Computed properties of TiZr2MoN4 (P3m1)

TiZr2MoN4 was built from TiNb2MoN4 (P3m1; itself made from MoN by substitution) by replacing Nb by Zr.

How was it computed?
PBEsol: plane-wave DFT (our DFT code), gave the structure
HSE06: hybrid DFT (our DFT code), relaxed for itself
PET-OMat-S: machine-learned potential, relaxed for itself

Computing times, on virtual CPUs of a shared AMD EPYC server
Method | k-points | One run
PBEsol (our DFT code) | 15×15×3 | 87 s on 1 CPU
MS-B86bl (VASP) | 15×15×3 | not given
r2SCAN (our DFT code) | 15×15×3 | 69 s on 1 CPU
HSE06 (our DFT code) | 12×12×3 | 86 s on 8 CPUs
HSEsol (our DFT code) | 12×12×3 | 2.5 min on 8 CPUs
PET-OMat-S | n/a | under 1 s on 1 CPU
One run is the wall time to compute the 8-atom cell from scratch, at fixed geometry with those k-points, plus any analysis of its bands, orbitals and charges, which differs between methods.

A machine-learned potential finds that this structure, once disturbed, distorts and gains at least 9 meV per atom. HSE06 tends to make a metal's bands too wide and its moments too large, so a GGA is often nearer to measurement. The density of states is a broadened average over interpolated bands, and can be 20% or more from the value at the Fermi level itself. The spins were started parallel, and another order may lie lower.

Where are the atoms?
The crystal is trigonal (P3m1). Its primitive cell in extended XYZ format, in Å:
8
Lattice="2.9935 0 0 -1.4967 2.5924 0 0 0 11.2434" pbc="T T T"
N 0 1.728 4.351
N 1.497 0.864 7.064
N 1.497 0.864 9.71
N 0 1.728 1.368
Ti 0 0 8.388
Zr 0 0 2.849
Zr 0 0 11.169
Mo 0 0 5.696

What does the calculation predict?
Property | PBEsol | HSE06 | PET-OMat-S
Formation energy (eV/atom) | −1.239 | n/a | −1.149
Spin moment per atom (μB) | 0.03 | 0.19 | n/a
Volume per atom (Å³) | 10.91 | n/a | 11.21
Bulk modulus (GPa) | 270 | n/a | 249
Density of states at E_F (states/eV per atom) | 0.66 | 0.24 | n/a
Shear modulus (GPa) | 142 | n/a | 131

It has no band gap in PBEsol, and the states at the Fermi level are mainly Zr d, Ti d and Mo d. It has none in HSE06 or HSEsol either.

What is known of its stability?
At 0 K, PBEsol finds no imaginary vibration at the zone centre, though PET-OMat-S finds it unstable, with imaginary vibration in a supercell of 32 atoms (down to 207i cm⁻¹).